Relaxed structures: Ti3PtSi4

One point defect at a time was put into Ti3PtSi4: Ti vacancy (site 2 of 3); Ti interstitial; B interstitial. The perfect cell has 32 atoms. Its lattice was held, and the atoms relaxed.

A neutral Ti vacancy (site 2 of 3) in Ti3PtSi4 (Pm), 32-atom cell, relaxed in PBEsol:
31
Lattice="-4.8316 0 6.2642 5.0117 0 6.3989 4.9216 7.4317 0.0674" pbc="T T T"
Pt 0.604 1.837 1.021
Ti 3.166 3.796 2.1
Si 0.863 0 2.778
Si 0.737 3.71 2.857
Si -0.649 1.805 3.476
Si 4.273 5.627 3.544
Ti 1.914 5.591 4.347
Ti 1.891 1.866 4.352
Ti 6.813 5.566 4.419
Ti -0.586 3.652 5.193
Ti -0.635 0 5.264
Ti 4.336 3.78 5.26
Si -3.101 0 6.088
Si 1.805 0 6.102
Si 1.837 3.749 6.123
Si 6.758 3.683 6.19
Si 3.284 1.855 6.642
Si 8.205 5.577 6.71
Si -1.647 1.814 6.794
Si 3.275 5.618 6.861
Pt 0.719 1.865 7.384
Pt 0.694 5.595 7.352
Pt 5.641 5.567 7.451
Ti 3.286 0 8.419
Ti 3.256 3.636 8.431
Si 0.837 0 9.135
Si 0.827 3.722 9.188
Si -0.624 1.843 9.697
Si 4.298 5.589 9.764
Ti 2.004 1.841 10.678
Ti -0.505 0 11.424

A neutral Ti interstitial in Ti3PtSi4 (Pm), 32-atom cell, relaxed in PBEsol:
33
Lattice="-4.8316 0 6.2642 5.0117 0 6.3989 4.9216 7.4317 0.0674" pbc="T T T"
Pt 0.029 0.153 0.457
Pt 1.168 2.141 1.566
Ti 3.223 3.931 2.111
Si 5.654 7.337 2.959
Si 0.837 3.782 3.07
Si -0.698 1.816 3.417
Si 4.334 5.48 3.7
Ti 1.863 1.735 4.349
Ti 1.916 5.549 4.346
Ti 6.81 5.556 4.44
Ti -0.497 0.068 5.162
Ti -0.598 3.62 5.19
Ti 4.381 3.426 5.296
Si 1.848 3.621 6.044
Si 2.189 7.243 6.067
Si 6.788 3.702 6.177
Si 6.666 7.352 6.295
Si -1.63 1.852 6.608
Si 3.349 5.364 6.587
Si 8.383 5.624 6.648
Si 3.217 1.697 6.745
Pt 0.619 1.896 7.381
Pt 5.565 5.508 7.475
Ti 0.902 5.301 7.596
Ti 3.247 3.589 8.414
Ti 3.192 7.291 8.384
Ti 8.044 7.221 8.69
Si 5.662 7.364 9.208
Si 0.916 3.619 9.356
Si -0.663 1.895 9.556
Si 4.286 5.438 9.791
Ti 1.929 1.707 10.703
Ti -0.873 0.034 11.033

A neutral B interstitial in Ti3PtSi4 (Pm), 32-atom cell, relaxed in PBEsol:
33
Lattice="-4.8316 0 6.2642 5.0117 0 6.3989 4.9216 7.4317 0.0674" pbc="T T T"
Ti 3.106 3.547 2.096
Si 0.695 0.093 2.75
Si 0.749 3.585 3.003
Si 4.149 5.574 3.311
Si -0.775 1.907 3.539
Ti 6.711 5.574 4.227
Ti 1.809 1.775 4.434
Ti 1.835 5.574 4.426
Ti 4.204 3.828 5.109
Ti 4.204 7.319 5.109
Ti -0.755 3.768 5.28
B 5.354 5.574 6.041
Si 1.75 3.743 6.169
Si 6.545 3.856 6.191
Si 6.545 7.292 6.191
Si 1.75 7.405 6.169
Si -1.734 1.793 6.582
Si 3.187 1.923 6.649
Si 3.359 5.574 6.686
Si 8.159 5.574 6.868
Pt 0.59 1.796 7.232
Pt 5.512 1.92 7.299
Pt 0.627 5.574 7.406
Pt 6.037 5.574 8.114
Ti 3.196 0.169 8.428
Ti 3.3 3.762 8.434
Ti 3.3 7.386 8.434
Si 0.785 3.623 9.082
Si 0.839 0.131 9.335
Si -0.685 1.809 9.871
Si 4.321 5.574 9.946
Ti 1.899 1.941 10.765
Ti 4.257 7.38 11.679
